Relaxed structures: CaAuBi

In CaAuBi, one Au atom in 8 was replaced by Mg, Cd or Pb. All runs used one cell of 24 atoms, in which the atoms and the lattice relaxed.

CaAuBi (Cmc21), relaxed in r2SCAN:
{"group": "Cmc2_1", "cell": {"a": 4.806, "b": 8.323, "c": 7.859}, "sites": [["Au", "4a", 0, 0.3332, 0.826], ["Bi", "4a", 0, 0.3334, 0.2217], ["Ca", "4a", 0, 0.0001, 0.4991]]}

CaAuBi (Cmc21), relaxed in PBEsol:
{"group": "Cmc2_1", "cell": {"a": 4.777, "b": 8.272, "c": 7.712}, "sites": [["Au", "4a", 0, 0.3332, 0.826], ["Bi", "4a", 0, 0.3334, 0.2211], ["Ca", "4a", 0, 0.0001, 0.4997]]}

CaAuBi (Cmc21), relaxed in HSE06:
{"group": "Cmc2_1", "cell": {"a": 4.814, "b": 8.338, "c": 7.842}, "sites": [["Au", "4a", 0, 0.3332, 0.8246], ["Bi", "4a", 0, 0.3334, 0.2214], ["Ca", "4a", 0, 0.0001, 0.5008]]}

Mg substituting for Au in CaAuBi (Cmc21), 1 in 8, relaxed in r2SCAN (doubtful: the cells may differ in a second way, such as a distortion that only some of them made, so their differences needn't come from the stated change):
24
Lattice="-4.7827 0.0318 -8.1583 4.7827 0.0318 -8.1583 4.7827 -8.351 0.0345" pbc="T T T"
Ca 0 -0.147 -12.301
Ca 2.351 -3.896 -12.107
Au 2.358 -6.747 -11.15
Au 4.783 -2.774 -10.367
Au 0 -2.81 -10.232
Bi 4.783 -5.645 -10.087
Bi -2.377 -1.158 -10.131
Bi 2.377 -1.158 -10.131
Bi 0 -5.669 -9.832
Ca 2.506 -3.882 -8.285
Ca 4.783 -0.358 -8.085
Ca 0 -0.226 -8.039
Au 4.783 -5.67 -7.212
Mg 0 -5.632 -6.741
Au -2.438 -1.351 -6.236
Au 2.438 -1.351 -6.236
Bi 4.783 -2.99 -5.99
Bi 0 -2.904 -5.972
Bi 2.448 -6.848 -5.924
Bi 7.117 -6.848 -5.924
Ca 0 -0.116 -4.141
Ca 2.432 -3.928 -3.949
Au 2.425 -6.778 -2.992
Ca 2.277 -3.914 -0.127

Mg substituting for Au in CaAuBi (Cmc21), 1 in 8, relaxed in PBEsol:
24
Lattice="-4.8226 -0.0014 -7.6852 4.8226 -0.0014 -7.6852 4.8226 -8.3399 -0.0014" pbc="T T T"
Ca 2.367 -4.133 -11.5
Ca 0 -0.065 -11.509
Au 2.389 -6.929 -10.235
Au 0 -2.811 -10.116
Au 4.823 -2.783 -10.107
Bi 4.823 -5.604 -9.461
Bi -2.39 -1.36 -9.429
Bi 2.39 -1.36 -9.429
Bi 0 -5.582 -9.282
Ca 2.535 -4.098 -7.751
Ca 7.11 -4.098 -7.751
Ca 4.823 -0.155 -7.725
Ca 0 -0.012 -7.65
Au 4.823 -5.548 -6.428
Au -2.423 -1.406 -6.356
Au 2.423 -1.406 -6.356
Mg 0 -5.557 -6.164
Bi 2.427 -6.949 -5.562
Bi 7.218 -6.949 -5.562
Bi 0 -2.77 -5.524
Bi 4.823 -2.794 -5.543
Ca 2.456 -4.131 -3.815
Ca 0 -0.004 -3.845
Au 2.434 -6.928 -2.55

Mg substituting for Au in CaAuBi (Cmc21), 1 in 8, relaxed in HSE06 (doubtful: the cells may differ in a second way, such as a distortion that only some of them made, so their differences needn't come from the stated change):
24
Lattice="-4.8068 0.0188 -8.096 4.8068 0.0188 -8.096 4.8068 -8.373 0.0208" pbc="T T T"
Ca 0 -0.159 -12.196
Ca 2.347 -3.964 -12.055
Au 2.382 -6.816 -11.004
Au 4.807 -2.806 -10.36
Au 0 -2.831 -10.179
Bi -2.395 -1.219 -10.054
Bi 2.395 -1.219 -10.054
Bi 4.807 -5.663 -9.99
Bi 0 -5.685 -9.778
Ca 2.517 -3.933 -8.224
Ca 4.807 -0.324 -8.065
Ca 0 -0.19 -8.016
Au 4.807 -5.669 -7.076
Mg 0 -5.639 -6.676
Au -2.435 -1.358 -6.23
Au 2.435 -1.358 -6.23
Bi 4.807 -2.949 -5.962
Bi 2.446 -6.881 -5.875
Bi 7.168 -6.881 -5.875
Bi 0 -2.895 -5.924
Ca 0 -0.102 -4.117
Ca 2.46 -3.983 -3.959
Au 2.425 -6.835 -2.908
Ca 2.29 -3.952 -0.128

Cd substituting for Au in CaAuBi (Cmc21), 1 in 8, relaxed in r2SCAN (doubtful: the cells may differ in a second way, such as a distortion that only some of them made, so their differences needn't come from the stated change):
24
Lattice="-4.7778 0.027 -8.2267 4.7778 0.027 -8.2267 4.7778 -8.3283 0.0292" pbc="T T T"
Ca 0 -0.138 -12.421
Ca 2.387 -3.869 -12.197
Au 2.37 -6.733 -11.266
Au 4.778 -2.763 -10.384
Au 0 -2.804 -10.345
Bi 4.778 -5.629 -10.179
Bi -2.367 -1.149 -10.197
Bi 2.367 -1.149 -10.197
Bi 0 -5.662 -10.001
Ca -2.448 -3.893 -8.338
Ca 2.448 -3.893 -8.338
Ca 4.778 -0.34 -8.132
Ca 0 -0.238 -8.106
Au 4.778 -5.643 -7.323
Cd 0 -5.677 -6.9
Au -2.453 -1.345 -6.28
Au 2.453 -1.345 -6.28
Bi 2.502 -6.832 -5.958
Bi 7.054 -6.832 -5.958
Bi 4.778 -3.012 -6.026
Bi 0 -2.881 -6.042
Ca 0 -0.169 -4.122
Ca 2.39 -3.896 -3.971
Au 2.408 -6.761 -3.04

Cd substituting for Au in CaAuBi (Cmc21), 1 in 8, relaxed in PBEsol:
24
Lattice="-4.8178 -0.0011 -7.7088 4.8178 -0.0011 -7.7088 4.8178 -8.3315 -0.0011" pbc="T T T"
Ca 2.39 -4.14 -11.546
Ca 0 -0.035 -11.547
Au 2.403 -6.929 -10.239
Au 7.232 -6.929 -10.239
Au 0 -2.794 -10.19
Au 4.818 -2.781 -10.152
Bi 4.818 -5.583 -9.462
Bi 0 -5.566 -9.383
Bi -2.391 -1.372 -9.445
Bi 2.391 -1.372 -9.445
Ca 2.492 -4.119 -7.757
Ca 7.143 -4.119 -7.757
Ca 4.818 -0.106 -7.735
Ca 0 -0.008 -7.686
Au 4.818 -5.534 -6.431
Au -2.426 -1.407 -6.393
Au 2.426 -1.407 -6.393
Cd 0 -5.553 -6.261
Bi 2.453 -6.962 -5.557
Bi 7.182 -6.962 -5.557
Bi 4.818 -2.786 -5.555
Bi 0 -2.732 -5.535
Ca 2.427 -4.139 -3.837
Ca 0 -0.006 -3.807

Cd substituting for Au in CaAuBi (Cmc21), 1 in 8, relaxed in HSE06 (doubtful: the cells may differ in a second way, such as a distortion that only some of them made, so their differences needn't come from the stated change):
24
Lattice="-4.8017 0.0198 -8.1606 4.8017 0.0198 -8.1606 4.8017 -8.3588 0.0216" pbc="T T T"
Ca 0 -0.139 -12.313
Ca 2.392 -3.935 -12.14
Au 2.386 -6.801 -11.107
Au 4.802 -2.792 -10.359
Au 0 -2.82 -10.299
Bi 4.802 -5.65 -10.075
Bi -2.385 -1.204 -10.118
Bi 2.385 -1.204 -10.118
Bi 0 -5.673 -9.927
Ca 2.464 -3.937 -8.275
Ca 4.802 -0.304 -8.11
Ca 0 -0.2 -8.08
Au 4.802 -5.645 -7.184
Cd 0 -5.677 -6.811
Au -2.452 -1.349 -6.268
Au 2.452 -1.349 -6.268
Bi 4.802 -2.972 -5.987
Bi 0 -2.867 -5.998
Bi 2.499 -6.869 -5.9
Bi 7.105 -6.869 -5.9
Ca 0 -0.154 -4.097
Ca 2.41 -3.955 -3.979
Au 2.415 -6.821 -2.947
Ca 2.338 -3.957 -0.114

Pb substituting for Au in CaAuBi (Cmc21), 1 in 8, relaxed in r2SCAN:
24
Lattice="-4.836 0.0197 -8.1055 4.836 0.0197 -8.1055 4.836 -8.4 0.0211" pbc="T T T"
Ca 4.836 -8.342 -12.113
Ca 2.464 -4.163 -12.149
Au 0 -2.765 -10.944
Au 2.399 -6.97 -10.675
Au 7.273 -6.97 -10.675
Au 4.836 -2.785 -10.538
Bi 0 -5.508 -10.015
Bi 4.836 -5.606 -9.94
Bi -2.364 -1.38 -9.914
Bi 2.364 -1.38 -9.914
Ca 2.464 -4.17 -8.165
Ca 4.836 -8.36 -8.011
Au 4.836 -5.501 -6.811
Au -2.485 -1.411 -6.846
Au 2.485 -1.411 -6.846
Pb 0 -5.61 -6.488
Bi 4.836 -2.774 -5.874
Bi 0 -2.577 -5.778
Bi 2.628 -7.112 -5.716
Bi 7.044 -7.112 -5.716
Ca 2.372 -4.183 -4.044
Ca 0 -0.048 -3.812
Ca 2.372 -4.19 -0.059
Ca 0 -0.031 -0.059

Pb substituting for Au in CaAuBi (Cmc21), 1 in 8, relaxed in PBEsol:
24
Lattice="-4.8335 -0.0001 -7.8588 4.8335 -0.0001 -7.8588 4.8335 -8.3789 -0.0001" pbc="T T T"
Ca 2.425 -4.17 -11.799
Ca 0 -0.007 -11.771
Au 0 -2.79 -10.499
Au 2.425 -6.967 -10.422
Au 7.242 -6.967 -10.422
Au 4.833 -2.805 -10.327
Bi 0 -5.562 -9.688
Bi 4.833 -5.609 -9.649
Bi -2.383 -1.388 -9.613
Bi 2.383 -1.388 -9.613
Ca 2.483 -4.165 -7.933
Ca 7.184 -4.165 -7.933
Ca 4.833 -0.067 -7.88
Ca 4.833 -8.375 -7.8
Au 4.833 -5.521 -6.617
Au -2.469 -1.44 -6.604
Au 2.469 -1.44 -6.604
Pb 0 -5.586 -6.312
Bi 4.833 -2.796 -5.677
Bi 2.617 -7.103 -5.585
Bi 7.049 -7.103 -5.585
Bi 0 -2.568 -5.567
Ca 2.408 -4.17 -3.94
Ca 0 -0.015 -3.709

Pb substituting for Au in CaAuBi (Cmc21), 1 in 8, relaxed in HSE06:
24
Lattice="-4.8606 0.0083 -8.045 4.8606 0.0083 -8.045 4.8606 -8.43 0.009" pbc="T T T"
Ca 2.444 -4.195 -12.083
Ca 4.861 -8.403 -12.042
Au 0 -2.783 -10.79
Au 2.425 -7.008 -10.595
Au 7.297 -7.008 -10.595
Au 4.861 -2.807 -10.534
Bi 0 -5.56 -9.95
Bi 4.861 -5.627 -9.873
Bi -2.394 -1.398 -9.838
Bi 2.394 -1.398 -9.838
Ca 2.478 -4.2 -8.126
Ca 4.861 -8.406 -7.988
Au -2.484 -1.436 -6.768
Au 2.484 -1.436 -6.768
Au 4.861 -5.541 -6.744
Pb 0 -5.628 -6.437
Bi 4.861 -2.794 -5.83
Bi 2.623 -7.14 -5.7
Bi 7.098 -7.14 -5.7
Bi 0 -2.597 -5.71
Ca 2.417 -4.203 -4.038
Ca 0 -0.017 -3.813
Ca 2.382 -4.208 -0.081
Ca 0 -0.038 -0.054
